Relaxed structures: In2GaAlSb4

Biaxial strain was applied to In2GaAlSb4 in the (001) plane. Positive strain is tensile. The atoms and the rest of the lattice relaxed, so that the only stress is the imposed one.

In2GaAlSb4 (P-4m2), -1.2% biaxial strain in the (001) plane, relaxed in PBEsol (VASP):
{"group": "P-4m2", "cell": {"a": 4.423, "c": 12.797}, "sites": [["Al", "1a", 0, 0, 0], ["Ga", "1d", 0, 0, 0.5], ["In", "2f", 0.5, 0.5, 0.2508], ["Sb", "2g", 0, 0.5, 0.1174], ["Sb", "2g", 0, 0.5, 0.6161]]}

In2GaAlSb4 (P-4m2), +1.2% biaxial strain in the (001) plane, relaxed in PBEsol (VASP):
{"group": "P-4m2", "cell": {"a": 4.53, "c": 12.492}, "sites": [["Al", "1a", 0, 0, 0], ["Ga", "1d", 0, 0, 0.5], ["In", "2f", 0.5, 0.5, 0.2507], ["Sb", "2g", 0, 0.5, 0.1171], ["Sb", "2g", 0, 0.5, 0.6162]]}

In2GaAlSb4 (P-4m2), +2.4% biaxial strain in the (001) plane, relaxed in PBEsol (VASP):
{"group": "P-4m2", "cell": {"a": 4.584, "c": 12.328}, "sites": [["Al", "1a", 0, 0, 0], ["Ga", "1d", 0, 0, 0.5], ["In", "2f", 0.5, 0.5, 0.2506], ["Sb", "2g", 0, 0.5, 0.117], ["Sb", "2g", 0, 0.5, 0.6163]]}

In2GaAlSb4 (P-4m2), +2.4% biaxial strain in the (001) plane, other dimensions held, relaxed in PBEsol (VASP):
{"group": "P-4m2", "cell": {"a": 4.584, "c": 12.642}, "sites": [["Al", "1a", 0, 0, 0], ["Ga", "1d", 0, 0, 0.5], ["In", "2f", 0.5, 0.5, 0.2506], ["Sb", "2g", 0, 0.5, 0.1172], ["Sb", "2g", 0, 0.5, 0.6164]]}
